Relaxed structures: Co2P

Films of Co2P with (010) faces were cut to different thicknesses. Each has the bulk's composition, and bare surfaces. The in-plane lattice was held at the bulk's, and all atoms relaxed.

The (010) surface of Co2P (Pnma), 3.5 Å film, relaxed in PBEsol (VASP):
12
Lattice="6.532 0 0 0 5.4108 0 0 0 14.7343" pbc="T T F"
Co 0.39 0.742 6.452
P 2.57 1.32 6.462
Co 2.876 3.448 6.452
P 0.696 4.025 6.462
Co 4.439 0.21 6.787
Co 5.359 2.915 6.787
Co 1.173 2.496 7.947
Co 2.093 5.201 7.947
P 5.836 1.386 8.273
Co 3.656 1.963 8.283
P 3.962 4.091 8.273
Co 6.142 4.668 8.283

The (010) surface of Co2P (Pnma), 5.2 Å film, relaxed in PBEsol (VASP):
18
Lattice="6.532 0 0 0 5.4108 0 0 0 16.4686" pbc="T T F"
P 2.568 1.308 6.413
P 0.698 4.013 6.413
Co 0.472 0.763 6.514
Co 2.794 3.468 6.514
Co 4.408 0.205 6.738
Co 5.39 2.91 6.738
P 5.759 1.343 8.234
Co 3.604 1.927 8.234
Co 1.123 2.611 8.234
P 4.039 4.048 8.234
Co 6.194 4.632 8.234
Co 2.143 5.317 8.234
Co 4.408 0.205 9.731
Co 5.39 2.91 9.731
Co 0.472 0.763 9.955
Co 2.794 3.468 9.955
P 2.568 1.308 10.056
P 0.698 4.013 10.056

The (010) surface of Co2P (Pnma), 6.9 Å film, relaxed in PBEsol (VASP):
24
Lattice="6.532 0 0 0 5.4108 0 0 0 18.2029" pbc="T T F"
Co 0.464 0.72 6.496
P 2.558 1.292 6.46
Co 2.802 3.426 6.496
P 0.708 3.997 6.46
Co 4.404 0.187 6.711
Co 5.394 2.892 6.711
P 5.737 1.333 8.186
Co 1.131 2.534 8.197
P 4.061 4.039 8.186
Co 2.135 5.24 8.197
Co 3.65 1.892 8.285
Co 6.148 4.597 8.285
Co 0.384 0.814 9.918
Co 2.882 3.519 9.918
Co 4.397 0.171 10.006
P 2.471 1.372 10.017
Co 5.401 2.877 10.006
P 0.795 4.078 10.017
Co 1.138 2.518 11.492
Co 2.128 5.224 11.492
P 5.824 1.414 11.743
Co 3.73 1.985 11.707
P 3.974 4.119 11.743
Co 6.068 4.69 11.707
